Hexagonal Tm5NiPb3 from first principles

The starting structure is Materials Project mp-640391.

VASP relaxed the atoms and the lattice in PBE, with PBE PAW potentials (Ni_pv, Tm_3, Pb_d), a 520 eV cutoff, Gaussian smearing of 0.1 eV and 4×4×4 k-points along the computed cell's own vectors. The spins are collinear and spin–orbit coupling is left out, so no moment has an orbital part. An atom's moment is the part within a sphere round it, so the atoms' moments needn't add up to the cell's.

Computing times, on virtual CPUs of a shared server
Method | k-points | Work | Runs | Total CPU time
PBE (VASP) | 4×4×4 | 1 cell of 18 atoms, relaxed | 3 | 5.1 h
A total includes any relaxation, mostly from another method's geometry, and further runs for band edges, spin states, other properties or references, whose cells and meshes can differ.

The 4f electrons of Tm are frozen in the core, as in Tm³⁺, so no computed moment includes theirs. By Hund's rules the free ion has 7 μB, from spin and orbit together, and a crystal's field can lower that. The PBE formation energy is against the pure elements, each relaxed by the same method, and has no fitted corrections. In a test on known compounds, such values lay typically 0.05 eV per atom from measured enthalpies, and over 0.18 in one case of ten. It doesn't show whether the crystal is stable against other compounds.

Property | Method and value
Net spin moment of the 18-atom cell, without the 4f electrons of Tm | PBE gives 0.00 μB
Formation energy | PBE gives −0.503 eV/atom
Volume | PBE gives 26.04 Å³ per atom

In PBE the state given has no atom with a moment of 0.1 μB or more, and no gap or one of under 0.1 eV. Its spins started with sizes of 1.5 μB on Ni. The crystal was first relaxed from a start with parallel spins, and one other pattern of signs was then tried at that geometry. That ended with much the same moments as the first. An order that wasn't tried may lie lower. The relaxation kept the symmetry of the atoms and their starting spins. Any distortions of under 0.02 Å were then averaged out.

The crystal is hexagonal (P63/mcm). Its 18-atom cell in extended XYZ format, in Å:
18
Lattice="9.0678 0 0 -4.5339 7.8529 0 0 0 6.5826" pbc="T T T"
Ni 0 0 3.291
Ni 0 0 0
Tm 6.913 0 4.937
Tm 3.456 5.987 1.646
Tm 4.534 2.618 0
Tm -3.456 5.987 4.937
Tm 2.155 0 1.646
Tm 1.078 1.866 4.937
Tm 0 5.235 0
Tm -1.078 1.866 1.646
Tm 4.534 2.618 3.291
Tm 0 5.235 3.291
Pb -2.723 4.717 1.646
Pb -1.811 3.136 4.937
Pb 3.622 0 4.937
Pb 2.723 4.717 4.937
Pb 1.811 3.136 1.646
Pb 5.446 0 1.646

Spin moments in μB, without the 4f electrons of Tm, in the same order of atoms:
PBE: 0.00 0.00 0.00 0.00 0.00 0.00 0.00 0.00 0.00 0.00 0.00 0.00 0.00 0.00 0.00 0.00 0.00 0.00